Relaxed structures: TiCo2

In TiCo2, one Co atom in 16 was replaced by Ni or Pd. All runs used one cell of 24 atoms, in which the atoms and the lattice relaxed.

Ni substituting for Co in TiCo2 (Fd-3m), 1 in 16, relaxed in PBEsol:
{"group": "R-3m", "cell": {"a": 9.277, "c": 11.346}, "sites": [["Co", "9e", 0, 0.5, 0], ["Co", "18g", 0, 0.25, 0.5], ["Co", "18h", 0.0832, 0.1665, 0.1681], ["Ni", "3a", 0, 0, 0], ["Ti", "6c", 0, 0, 0.3758], ["Ti", "18h", 0.0008, 0.5004, 0.3748]]}

Pd substituting for Co in TiCo2 (Fd-3m), 1 in 16, relaxed in PBEsol:
{"group": "R-3m", "cell": {"a": 9.302, "c": 11.509}, "sites": [["Co", "9e", 0, 0.5, 0], ["Co", "18g", 0, 0.2503, 0.5], ["Co", "18h", 0.0835, 0.1669, 0.1746], ["Pd", "3a", 0, 0, 0], ["Ti", "6c", 0, 0, 0.3783], ["Ti", "18h", 0.0058, 0.5029, 0.3752]]}
